Tetragonal NbVFe2 from first principles

The starting structure is a calculated one from the Alexandria database (agm001150021).

How was it computed?
Our DFT code relaxed the cell in PBEsol, with our DFT code's soft PAW datasets, plane waves to 420 eV, Gaussian smearing of 0.1 eV. That geometry also served for r2SCAN-L (VASP) and OFR2 (VASP).

Computing times, on virtual CPUs of a shared AMD EPYC server
Method | k-points | One run
PBEsol (our DFT code) | 13×13×6 | 35 s on 1 CPU
r2SCAN (VASP) | 13×13×6 | not given
r2SCAN-L (VASP) | 13×13×6 | not given
OFR2 (VASP) | 13×13×6 | not given
PBEsol+DMFT (w2dynamics) | 12×12×6 | not given
One run is the wall time to compute the 4-atom cell from scratch, at fixed geometry with those k-points, plus any analysis of its bands, orbitals and charges, which differs between methods. DMFT's k-points and times are for primitive cells, which can have fewer atoms, and one run covers its bands and all the iterations of its loop.

r2SCAN-L is an orbital-free form of r2SCAN, which takes the density's Laplacian in place of the kinetic energy density. OFR2 is an orbital-free form of r2SCAN, made for metals, which takes the density's Laplacian in place of the kinetic energy density. The density of states is a broadened average over interpolated bands, and can be 20% or more from the value at the Fermi level itself. The spins were started parallel, and another order may lie lower.

Where are the atoms?
The crystal is tetragonal (P4/mmm). Its primitive cell in fractional coordinates:
a, b, c = 2.791, 2.791, 6.401 Å; α, β, γ = 90°, 90°, 90°
V 0 0 0.5
Fe 0.5 0.5 0.2887
Fe 0.5 0.5 0.7113
Nb 0 0 0

What does the calculation predict?
Property | Method and value
Formation energy (eV/atom) | PBEsol gives −0.156
Spin moment per atom (μB) | PBEsol gives 0.08, r2SCAN-L gives 0.17, OFR2 gives 0.17
Volume per atom (Å³) | PBEsol gives 12.47
Bulk modulus (GPa) | PBEsol gives 242
Density of states at E_F (states/eV per atom) | PBEsol gives 1.01, r2SCAN-L gives 0.73, OFR2 gives 0.74
Shear modulus (GPa) | PBEsol gives 87
Debye temperature from elasticity (K) | PBEsol gives 462
Highest phonon at Γ (cm⁻¹) | PBEsol gives 310

It has no band gap in PBEsol. The hybrid HSE06 in our DFT code has no result, as its electronic state failed the program's own checks. The hybrid HISS in our DFT code has no result, as its electronic state failed the program's own checks. Dynamical mean-field theory (PBEsol+DMFT in w2dynamics; U = 6.6 eV and J = 0.82 eV on Fe d; U = 3 eV and J = 0.48 eV on Nb d; U = 4.9 eV and J = 0.64 eV on V d) describes the paramagnet at 600 K. Such results depend on U and J. The paramagnet is a Fermi liquid. It has a mass enhancement of 1.4 and no large unscreened d moment.

What is known of its stability?
At 0 K, PBEsol finds no imaginary vibration at the zone centre.